Relaxed structures: PtHg4

The amount of Mg in PtHg4 was varied, by putting it in place of one Hg atom in cells of 25, 10 and 5 atoms. In each cell the atoms and the lattice relaxed.

PtHg4 (Im-3m), relaxed in rSCAN (VASP):
{"group": "Im-3m", "cell": {"a": 6.308}, "sites": [["Hg", "8c", 0.25, 0.25, 0.25], ["Pt", "2a", 0, 0, 0]]}

PtHg4 (Im-3m), relaxed in LDA (SIESTA):
{"group": "Im-3m", "cell": {"a": 6.076}, "sites": [["Hg", "8c", 0.25, 0.25, 0.25], ["Pt", "2a", 0, 0, 0]]}

Mg substituting for Hg in PtHg4 (Im-3m), 5% Mg, relaxed in r2SCAN (VASP):
{"group": "R-3m", "cell": {"a": 8.918, "c": 27.152}, "sites": [["Hg", "6c", 0, 0, 0.1999], ["Hg", "6c", 0, 0, 0.4002], ["Hg", "9e", 0, 0.5, 0], ["Hg", "18h", 0.0023, 0.5012, 0.8003], ["Hg", "18h", 0.0039, 0.5019, 0.6034], ["Mg", "3a", 0, 0, 0], ["Pt", "3b", 0, 0, 0.5], ["Pt", "6c", 0, 0, 0.0974], ["Pt", "6c", 0, 0, 0.2999]]}

Mg substituting for Hg in PtHg4 (Im-3m), 5% Mg, relaxed in PBE (VASP):
{"group": "R-3m", "cell": {"a": 9.025, "c": 27.484}, "sites": [["Hg", "6c", 0, 0, 0.2001], ["Hg", "6c", 0, 0, 0.4003], ["Hg", "9e", 0, 0.5, 0], ["Hg", "18h", 0.0022, 0.5011, 0.8002], ["Hg", "18h", 0.0046, 0.5023, 0.6038], ["Mg", "3a", 0, 0, 0], ["Pt", "3b", 0, 0, 0.5], ["Pt", "6c", 0, 0, 0.0975], ["Pt", "6c", 0, 0, 0.3001]]}

Mg substituting for Hg in PtHg4 (Im-3m), 5% Mg, relaxed in LDA (SIESTA):
{"group": "R-3m", "cell": {"a": 8.606, "c": 26.197}, "sites": [["Hg", "6c", 0, 0, 0.1989], ["Hg", "6c", 0, 0, 0.3998], ["Hg", "9e", 0, 0.5, 0], ["Hg", "18h", 0.0002, 0.5001, 0.7995], ["Hg", "18h", 0.0026, 0.5013, 0.4013], ["Mg", "3a", 0, 0, 0], ["Pt", "3b", 0, 0, 0.5], ["Pt", "6c", 0, 0, 0.0977], ["Pt", "6c", 0, 0, 0.2997]]}

Mg substituting for Hg in PtHg4 (Im-3m), 12.5% Mg, relaxed in r2SCAN (VASP):
{"group": "R-3m", "cell": {"a": 8.924, "c": 10.732}, "sites": [["Hg", "3a", 0, 0, 0], ["Hg", "9d", 0, 0.5, 0.5], ["Hg", "9e", 0, 0.5, 0], ["Mg", "3b", 0, 0, 0.5], ["Pt", "6c", 0, 0, 0.257]]}

Mg substituting for Hg in PtHg4 (Im-3m), 12.5% Mg, relaxed in PBE (VASP):
{"group": "R-3m", "cell": {"a": 9.021, "c": 10.868}, "sites": [["Hg", "3a", 0, 0, 0], ["Hg", "9d", 0, 0.5, 0.5], ["Hg", "9e", 0, 0.5, 0], ["Mg", "3b", 0, 0, 0.5], ["Pt", "6c", 0, 0, 0.2566]]}

Mg substituting for Hg in PtHg4 (Im-3m), 12.5% Mg, relaxed in LDA (SIESTA):
{"group": "R-3m", "cell": {"a": 8.623, "c": 10.403}, "sites": [["Hg", "3a", 0, 0, 0], ["Hg", "9d", 0, 0.5, 0.5], ["Hg", "9e", 0, 0.5, 0], ["Mg", "3b", 0, 0, 0.5], ["Pt", "6c", 0, 0, 0.2545]]}

Mg substituting for Hg in PtHg4 (Im-3m), 25% Mg, relaxed in r2SCAN (VASP):
5
Lattice="-3.119 3.2084 3.119 3.2084 -3.119 3.119 3.0297 3.0297 -3.0297" pbc="T T T"
Mg 1.515 1.515 -1.515
Pt 0 0 0
Hg 1.604 -1.56 1.56
Hg -1.56 1.604 1.56
Hg 1.56 1.56 1.604

Mg substituting for Hg in PtHg4 (Im-3m), 25% Mg, relaxed in PBE (VASP):
5
Lattice="-3.1537 3.2364 3.1537 3.2364 -3.1537 3.1537 3.071 3.071 -3.071" pbc="T T T"
Mg 1.535 1.535 -1.535
Pt 0 0 0
Hg 1.618 -1.577 1.577
Hg -1.577 1.618 1.577
Hg 1.577 1.577 1.618

Mg substituting for Hg in PtHg4 (Im-3m), 25% Mg, relaxed in PBEsol (GPAW):
5
Lattice="-3.0966 3.1626 3.0966 3.1626 -3.0966 3.0966 3.0305 3.0305 -3.0305" pbc="T T T"
Mg 1.515 1.515 -1.515
Pt 0 0 0
Hg 1.581 -1.548 1.548
Hg -1.548 1.581 1.548
Hg 1.548 1.548 1.581

Mg substituting for Hg in PtHg4 (Im-3m), 25% Mg, relaxed in rSCAN (VASP):
5
Lattice="-3.1213 3.2119 3.1213 3.2119 -3.1213 3.1213 3.0307 3.0307 -3.0307" pbc="T T T"
Mg 1.515 1.515 -1.515
Pt 0 0 0
Hg 1.606 -1.561 1.561
Hg -1.561 1.606 1.561
Hg 1.561 1.561 1.606

Mg substituting for Hg in PtHg4 (Im-3m), 25% Mg, relaxed in LDA (SIESTA):
5
Lattice="-3.0288 3.1011 3.0288 3.1011 -3.0288 3.0288 2.9565 2.9565 -2.9565" pbc="T T T"
Mg 1.478 1.478 -1.478
Pt 0 0 0
Hg 1.551 -1.514 1.514
Hg -1.514 1.551 1.514
Hg 1.514 1.514 1.551
